Relaxed structures: Pb2SeTe

In Pb2SeTe, one Se atom in 8 was replaced by P, As or Sb. All runs used one cell of 32 atoms, in which the atoms and the lattice relaxed.

Pb2SeTe (P-1), relaxed in r2SCAN:
{"group": "P-1", "cell": {"a": 4.494, "b": 7.765, "c": 7.795, "alpha": 99.34, "beta": 106.52, "gamma": 90.01}, "sites": [["Pb", "1a", 0, 0, 0], ["Pb", "1e", 0.5, 0.5, 0], ["Pb", "2i", 0.2564, 0.7309, 0.5128], ["Se", "2i", 0.1197, 0.3733, 0.2379], ["Te", "2i", 0.3693, 0.1237, 0.7373]]}

P substituting for Se in Pb2SeTe (P-1), 1 in 8, relaxed in r2SCAN (doubtful: the cells may differ in a second way, such as a distortion that only some of them made, so their differences needn't come from the stated change):
32
Lattice="6.111 -2.2942 7.6636 7.4047 6.6985 -0.0025 -8.7688 2.2498 7.6038" pbc="T T T"
Pb 0.139 -0.028 0.278
Te 5.291 4.488 0.937
Pb 3.217 2.115 2.127
Se 1.204 4.478 2.8
P 1.307 -0.011 2.877
Pb -0.543 2.026 3.753
Pb 6.879 4.553 3.773
Se 4.768 6.707 4.737
Se 4.74 2.189 4.754
Pb 2.833 -0.052 5.526
Pb -4.574 2.248 5.569
Pb 2.853 4.425 5.589
Te 0.731 6.738 6.611
Te 0.74 2.245 6.666
Te 8.141 4.44 6.693
Pb -1.294 -0.033 7.698
Pb 6.091 2.2 7.676
Pb -1.306 4.468 7.655
Te -3.467 2.26 8.531
Te 3.936 4.458 8.543
Te 3.961 -0.046 8.586
Pb 1.975 2.178 9.715
Pb 9.369 4.385 9.707
Pb 1.881 6.742 9.734
Se -0.097 4.488 10.445
Se -0.092 -0.009 10.464
Pb -2.011 2.172 11.468
Pb 5.414 4.371 11.46
Se 3.406 6.717 12.311
Se 3.431 2.252 12.397
Pb 1.531 4.41 13.236
Te -0.578 2.215 14.29

P substituting for Se in Pb2SeTe (P-1), 1 in 8, relaxed in PBEsol:
32
Lattice="5.9984 -2.2018 7.5301 7.3267 6.5961 0.001 -8.6879 2.2321 7.5576" pbc="T T T"
Pb 0.074 -0.019 0.195
Te 5.223 4.388 0.944
Pb 3.146 2.118 2.085
P 1.276 0.013 2.823
Se 1.212 4.396 2.807
Pb -0.571 2.074 3.709
Pb 6.763 4.516 3.716
Se 4.724 2.189 4.712
Se 4.733 6.607 4.728
Pb 2.728 -0.006 5.399
Pb -4.562 2.237 5.497
Pb 2.773 4.401 5.495
Te 0.74 2.221 6.622
Te 8.069 4.388 6.612
Te 0.751 6.635 6.613
Pb 5.95 2.215 7.521
Pb -1.353 4.432 7.522
Pb 5.985 6.603 7.561
Te 3.88 -0.003 8.455
Te -3.44 2.23 8.474
Te 3.867 4.423 8.471
Pb 1.891 2.214 9.588
Pb 9.205 4.379 9.577
Pb 1.807 6.707 9.648
Se -0.113 0.018 10.349
Se -0.108 4.439 10.361
Pb -2.032 2.238 11.336
Pb 5.293 4.427 11.325
Se 3.401 2.236 12.266
Se 3.387 6.648 12.26
Pb 1.443 4.418 13.04
Te -0.602 2.227 14.165

As substituting for Se in Pb2SeTe (P-1), 1 in 8, relaxed in r2SCAN (doubtful: the cells may differ in a second way, such as a distortion that only some of them made, so their differences needn't come from the stated change):
32
Lattice="6.0709 -2.2213 7.641 7.4361 6.7121 0.0013 -8.8118 2.2651 7.6877" pbc="T T T"
Pb 0.07 -0.015 0.164
Te 5.323 4.511 0.961
Pb 3.249 2.19 2.097
As 1.298 0.013 2.867
Se 1.213 4.487 2.855
Pb -0.591 2.108 3.778
Pb 6.842 4.545 3.795
Se 4.751 2.221 4.789
Se 4.782 6.733 4.806
Pb 2.812 -0.01 5.525
Pb -4.626 2.254 5.606
Pb 2.825 4.475 5.614
Te 0.717 2.283 6.728
Te 8.154 4.494 6.729
Te 0.738 6.768 6.692
Pb -1.371 4.506 7.643
Pb 6.065 2.268 7.651
Pb 6.074 6.726 7.687
Te 3.931 0.019 8.615
Te -3.49 2.293 8.613
Te 3.929 4.499 8.589
Pb 1.895 2.255 9.719
Pb 9.331 4.471 9.72
Pb 1.881 6.773 9.786
Se -0.127 0.05 10.514
Se -0.106 4.529 10.537
Pb -2.056 2.262 11.511
Pb 5.381 4.459 11.497
Se 3.39 6.793 12.416
Se 3.403 2.334 12.466
Pb 1.443 4.49 13.267
Te -0.633 2.287 14.379

As substituting for Se in Pb2SeTe (P-1), 1 in 8, relaxed in PBEsol:
32
Lattice="5.9998 -2.1887 7.5339 7.3417 6.6193 0.0087 -8.6972 2.2393 7.5731" pbc="T T T"
Pb 0.031 -0.012 0.106
Te 5.243 4.423 0.945
Pb 3.185 2.17 2.079
As 1.268 0.014 2.813
Se 1.219 4.42 2.825
Pb -0.607 2.126 3.731
Pb 6.729 4.481 3.751
Se 4.738 2.204 4.732
Se 4.743 6.635 4.75
Pb 2.745 0.004 5.432
Pb -4.567 2.239 5.511
Pb 2.775 4.425 5.515
Te 0.736 2.241 6.639
Te 8.092 4.423 6.633
Te 0.761 6.664 6.629
Pb 5.978 2.238 7.533
Pb -1.359 4.455 7.534
Pb 5.991 6.637 7.574
Te 3.885 0.022 8.475
Te -3.438 2.245 8.493
Te 3.884 4.436 8.483
Pb 1.876 2.238 9.595
Pb 9.214 4.42 9.599
Pb 1.841 6.7 9.654
Se -0.114 0.034 10.366
Se -0.103 4.455 10.384
Pb -2.028 2.259 11.349
Pb 5.31 4.447 11.342
Se 3.403 2.268 12.289
Se 3.397 6.686 12.285
Pb 1.428 4.444 13.062
Te -0.595 2.252 14.19

Sb substituting for Se in Pb2SeTe (P-1), 1 in 8, relaxed in r2SCAN (doubtful: the cells may differ in a second way, such as a distortion that only some of them made, so their differences needn't come from the stated change):
32
Lattice="6.0938 -2.217 7.6423 7.4689 6.7901 0.024 -8.8507 2.3173 7.7101" pbc="T T T"
Te 5.378 4.645 0.985
Pb 3.339 2.243 2.049
Sb 1.279 0.032 2.867
Se 1.246 4.596 2.922
Pb -0.713 2.152 3.839
Pb 6.854 4.412 3.823
Se 4.764 2.294 4.877
Se 4.774 6.9 4.883
Pb 2.884 -0.004 5.573
Pb -4.669 2.249 5.609
Pb 2.829 4.483 5.628
Te 0.702 2.392 6.776
Te 8.189 4.628 6.781
Te 0.735 6.915 6.758
Pb -1.408 4.581 7.637
Pb 6.109 2.322 7.65
Pb 6.067 6.81 7.654
Te 3.979 4.6 8.632
Te 3.952 0.098 8.664
Te -3.489 2.38 8.671
Pb 1.885 2.265 9.7
Pb 9.358 4.514 9.725
Pb 1.913 6.794 9.768
Se -0.112 0.14 10.56
Se -0.089 4.654 10.601
Pb -2.029 2.235 11.505
Pb 5.44 4.439 11.5
Se 3.411 2.473 12.535
Se 3.415 6.984 12.49
Pb 1.42 4.558 13.299
Te -0.62 2.421 14.447
Pb 4.692 6.881 15.314

Sb substituting for Se in Pb2SeTe (P-1), 1 in 8, relaxed in PBEsol:
32
Lattice="6.0231 -2.1911 7.5508 7.3741 6.6566 0.0145 -8.7269 2.2487 7.5889" pbc="T T T"
Te 5.305 4.495 0.933
Pb 3.276 2.255 2.064
Sb 1.248 0.016 2.8
Se 1.224 4.446 2.847
Pb -0.677 2.233 3.793
Pb 6.693 4.423 3.809
Se 4.745 2.179 4.775
Se 4.758 6.674 4.774
Pb 2.806 0.01 5.515
Pb -4.588 2.241 5.526
Pb 2.784 4.455 5.541
Te 0.767 6.7 6.636
Te 0.737 2.261 6.666
Te 8.122 4.458 6.666
Pb 6.037 2.25 7.567
Pb -1.357 4.482 7.569
Pb 6.016 6.677 7.58
Te 3.907 0.029 8.528
Te -3.445 2.258 8.519
Te 3.933 4.43 8.489
Pb 1.874 2.253 9.619
Pb 9.253 4.462 9.629
Pb 1.912 6.673 9.642
Se -0.107 0.038 10.39
Se -0.105 4.474 10.409
Pb -2.016 2.276 11.364
Pb 5.354 4.456 11.36
Se 3.403 2.318 12.331
Se 3.404 6.727 12.278
Pb 1.419 4.472 13.103
Te -0.572 2.268 14.225
Pb 4.638 6.726 15.104
